Tetragonal Ti5TaSb2 from first principles

The starting structure is a calculated one from the Open Quantum Materials Database.

How was it computed?
The geometry is from PBEsol (our DFT code, 420 eV cutoff) under symmetry constraints. Values from the hybrid HSE06 (our DFT code), the machine-learned potential PET-OMat-S and r2SCAN (our DFT code) follow a separate relaxation.

Computing times, on virtual CPUs of a shared AMD EPYC server
Method | k-points | One run
PBEsol (our DFT code) | 8×8×8 | 66 s on 1 CPU
r2SCAN (our DFT code) | 8×8×8 | 1.7 min on 1 CPU
mBEEF (VASP) | 8×8×8 | not given
HSE06 (our DFT code) | 7×7×7 | 2.3 min on 8 CPUs
PET-OMat-S | n/a | under 1 s on 1 CPU
One run is the wall time to compute the 8-atom cell from scratch, at fixed geometry with those k-points, plus any analysis of its bands, orbitals and charges, which differs between methods.

HSE06 tends to make a metal's bands too wide and its moments too large, so a GGA is often nearer to measurement. The density of states is a broadened average over interpolated bands, and can be 20% or more from the value at the Fermi level itself.

What does the calculation predict?
Property | Method and value
Formation energy (eV/atom) | PBEsol gives −0.387, HSE06 gives −0.372, PET-OMat-S gives −0.343, r2SCAN gives −0.381
Volume per atom (Å³) | PBEsol gives 17.24, HSE06 gives 17.55, PET-OMat-S gives 17.91, r2SCAN gives 17.70
Bulk modulus (GPa) | PET-OMat-S gives 116
Density of states at E_F (states/eV per atom) | PBEsol gives 1.55, HSE06 gives 1.18, r2SCAN gives 1.48
Highest phonon at Γ (cm⁻¹) | PBEsol gives 294, PET-OMat-S gives 295

It has no band gap in PBEsol, and the states at the Fermi level are mainly Ti d. It has none in HSE06 either.

What is known of its stability?
At 0 K, PBEsol finds almost no stiffness against one strain.

Where are the atoms?
Tetragonal, P-4m2 (No. 115), with a = 5.147 Å, c = 5.204 Å
Ti 1a (0, 0, 0), 4k (0.248, 1/2, 0.260)
Sb 2g (1/2, 0, 0.241)
Ta 1d (0, 0, 1/2)